Relaxed structures: PtCu

The crystal structure of PtCu was changed from Cmmm to CuPt type, P-6m2 or CsCl type. The composition was held, and the atoms and the lattice relaxed within each structure's symmetry.

PtCu (Pm-3m), unstable to distortion according to a learned potential, relaxed in PBE (VASP):
{"group": "Pm-3m", "cell": {"a": 3.023}, "sites": [["Cu", "1a", 0, 0, 0], ["Pt", "1b", 0.5, 0.5, 0.5]]}
